Relaxed structures: MgZn6Te7

Biaxial strain was applied to MgZn6Te7 in the (11-20) plane. Positive strain is tensile. Indices refer to the conventional cell of the ordered crystal (R3m). On the cubic axes of the simpler crystal in which Mg and Zn aren't told apart, (11-20) is of the type {110}. The atoms and the rest of the lattice relaxed, so that the only stress is the imposed one.

MgZn6Te7 (R3m), +0.75% biaxial strain in the (11-20) plane, relaxed in r2SCAN (VASP):
{"group": "Cm", "cell": {"a": 7.595, "b": 4.33, "c": 25.278, "beta": 95.75}, "sites": [["Mg", "2a", 0.4296, 0.5, 0.7866], ["Te", "2a", 0.0361, 0.5, 0.603], ["Te", "2a", 0.1083, 0, 0.321], ["Te", "2a", 0.1768, 0.5, 0.0397], ["Te", "2a", 0.247, 0, 0.7437], ["Te", "2a", 0.3224, 0.5, 0.462], ["Te", "2a", 0.3905, 0, 0.1803], ["Te", "2a", 0.4632, 0.5, 0.8985], ["Zn", "2a", 0.0022, 0.5, 0.4973], ["Zn", "2a", 0.07, 0, 0.2152], ["Zn", "2a", 0.143, 0.5, 0.9341], ["Zn", "2a", 0.2159, 0, 0.6379], ["Zn", "2a", 0.2886, 0.5, 0.3561], ["Zn", "2a", 0.3564, 0, 0.0746]]}

MgZn6Te7 (R3m), +0.75% biaxial strain in the (11-20) plane, relaxed in PBEsol (VASP):
{"group": "Cm", "cell": {"a": 7.542, "b": 4.298, "c": 25.127, "beta": 95.74}, "sites": [["Mg", "2a", 0.4306, 0.5, 0.7869], ["Te", "2a", 0.0339, 0.5, 0.6023], ["Te", "2a", 0.1066, 0, 0.3212], ["Te", "2a", 0.1791, 0.5, 0.0402], ["Te", "2a", 0.2474, 0, 0.7426], ["Te", "2a", 0.3199, 0.5, 0.4617], ["Te", "2a", 0.3928, 0, 0.1807], ["Te", "2a", 0.4646, 0.5, 0.8992], ["Zn", "2a", 0.0725, 0, 0.2156], ["Zn", "2a", 0.1444, 0.5, 0.9347], ["Zn", "2a", 0.2136, 0, 0.6371], ["Zn", "2a", 0.2863, 0.5, 0.3561], ["Zn", "2a", 0.3588, 0, 0.075], ["Zn", "2a", 0.4995, 0, 0.4967]]}

MgZn6Te7 (R3m), +1.5% biaxial strain in the (11-20) plane, relaxed in r2SCAN (VASP):
{"group": "Cm", "cell": {"a": 7.652, "b": 4.309, "c": 25.466, "beta": 95.75}, "sites": [["Mg", "2a", 0.4308, 0.5, 0.7866], ["Te", "2a", 0.0345, 0.5, 0.6028], ["Te", "2a", 0.1064, 0, 0.3211], ["Te", "2a", 0.1772, 0.5, 0.0396], ["Te", "2a", 0.2465, 0, 0.7434], ["Te", "2a", 0.321, 0.5, 0.4619], ["Te", "2a", 0.3917, 0, 0.1803], ["Te", "2a", 0.4627, 0.5, 0.8983], ["Zn", "2a", 0.0021, 0.5, 0.4973], ["Zn", "2a", 0.0727, 0, 0.2155], ["Zn", "2a", 0.1437, 0.5, 0.9342], ["Zn", "2a", 0.2153, 0, 0.6379], ["Zn", "2a", 0.2873, 0.5, 0.3564], ["Zn", "2a", 0.3581, 0, 0.0748]]}

MgZn6Te7 (R3m), +1.5% biaxial strain in the (11-20) plane, relaxed in PBEsol (VASP):
{"group": "Cm", "cell": {"a": 7.598, "b": 4.276, "c": 25.314, "beta": 95.74}, "sites": [["Mg", "2a", 0.432, 0.5, 0.7869], ["Te", "2a", 0.0334, 0.5, 0.6021], ["Te", "2a", 0.1061, 0, 0.3211], ["Te", "2a", 0.1782, 0.5, 0.0401], ["Te", "2a", 0.247, 0, 0.7424], ["Te", "2a", 0.3193, 0.5, 0.4616], ["Te", "2a", 0.392, 0, 0.1806], ["Te", "2a", 0.4633, 0.5, 0.8992], ["Zn", "2a", 0.0003, 0.5, 0.4968], ["Zn", "2a", 0.0731, 0, 0.2158], ["Zn", "2a", 0.1444, 0.5, 0.9349], ["Zn", "2a", 0.2144, 0, 0.6371], ["Zn", "2a", 0.2872, 0.5, 0.3563], ["Zn", "2a", 0.3593, 0, 0.0753]]}

MgZn6Te7 (R3m), +2.25% biaxial strain in the (11-20) plane, relaxed in r2SCAN (VASP):
{"group": "Cm", "cell": {"a": 7.708, "b": 4.29, "c": 25.654, "beta": 95.75}, "sites": [["Mg", "2a", 0.4327, 0.5, 0.7866], ["Te", "2a", 0.0328, 0.5, 0.6025], ["Te", "2a", 0.1052, 0, 0.3208], ["Te", "2a", 0.1778, 0.5, 0.0398], ["Te", "2a", 0.2468, 0, 0.7431], ["Te", "2a", 0.3188, 0.5, 0.4616], ["Te", "2a", 0.3919, 0, 0.1803], ["Te", "2a", 0.4631, 0.5, 0.8985], ["Zn", "2a", 0.0006, 0.5, 0.4973], ["Zn", "2a", 0.0738, 0, 0.2156], ["Zn", "2a", 0.1452, 0.5, 0.9348], ["Zn", "2a", 0.2145, 0, 0.6378], ["Zn", "2a", 0.2869, 0.5, 0.3562], ["Zn", "2a", 0.3597, 0, 0.0752]]}

MgZn6Te7 (R3m), +2.25% biaxial strain in the (11-20) plane, relaxed in PBEsol (VASP):
{"group": "Cm", "cell": {"a": 7.654, "b": 4.255, "c": 25.501, "beta": 95.74}, "sites": [["Mg", "2a", 0.4331, 0.5, 0.7869], ["Te", "2a", 0.033, 0.5, 0.6019], ["Te", "2a", 0.1054, 0, 0.321], ["Te", "2a", 0.1775, 0.5, 0.0401], ["Te", "2a", 0.2465, 0, 0.7422], ["Te", "2a", 0.3188, 0.5, 0.4614], ["Te", "2a", 0.3913, 0, 0.1805], ["Te", "2a", 0.4625, 0.5, 0.8991], ["Zn", "2a", 0.0009, 0.5, 0.4969], ["Zn", "2a", 0.0734, 0, 0.2159], ["Zn", "2a", 0.1448, 0.5, 0.9352], ["Zn", "2a", 0.2152, 0, 0.6372], ["Zn", "2a", 0.2877, 0.5, 0.3564], ["Zn", "2a", 0.3598, 0, 0.0754]]}

MgZn6Te7 (R3m), +2.25% biaxial strain in the (11-20) plane, other dimensions held, relaxed in r2SCAN (VASP):
{"group": "Cm", "cell": {"a": 7.708, "b": 4.352, "c": 25.654, "beta": 95.75}, "sites": [["Mg", "2a", 0.43, 0.5, 0.7864], ["Te", "2a", 0.0334, 0.5, 0.6026], ["Te", "2a", 0.1071, 0, 0.3209], ["Te", "2a", 0.1785, 0.5, 0.0399], ["Te", "2a", 0.2463, 0, 0.7433], ["Te", "2a", 0.3205, 0.5, 0.4617], ["Te", "2a", 0.3936, 0, 0.1804], ["Te", "2a", 0.4626, 0.5, 0.8986], ["Zn", "2a", 0.0008, 0.5, 0.4971], ["Zn", "2a", 0.0741, 0, 0.2155], ["Zn", "2a", 0.143, 0.5, 0.9346], ["Zn", "2a", 0.2136, 0, 0.6377], ["Zn", "2a", 0.2874, 0.5, 0.356], ["Zn", "2a", 0.359, 0, 0.0751]]}

MgZn6Te7 (R3m), +2.25% biaxial strain in the (11-20) plane, other dimensions held, relaxed in PBEsol (VASP):
{"group": "Cm", "cell": {"a": 7.654, "b": 4.322, "c": 25.501, "beta": 95.74}, "sites": [["Mg", "2a", 0.4313, 0.5, 0.7866], ["Te", "2a", 0.0334, 0.5, 0.6021], ["Te", "2a", 0.1063, 0, 0.3211], ["Te", "2a", 0.1786, 0.5, 0.0402], ["Te", "2a", 0.247, 0, 0.7424], ["Te", "2a", 0.3196, 0.5, 0.4616], ["Te", "2a", 0.3922, 0, 0.1806], ["Te", "2a", 0.4644, 0.5, 0.8993], ["Zn", "2a", 0.0726, 0, 0.2158], ["Zn", "2a", 0.145, 0.5, 0.935], ["Zn", "2a", 0.2137, 0, 0.637], ["Zn", "2a", 0.2868, 0.5, 0.3562], ["Zn", "2a", 0.359, 0, 0.0753], ["Zn", "2a", 0.5, 0, 0.4967]]}
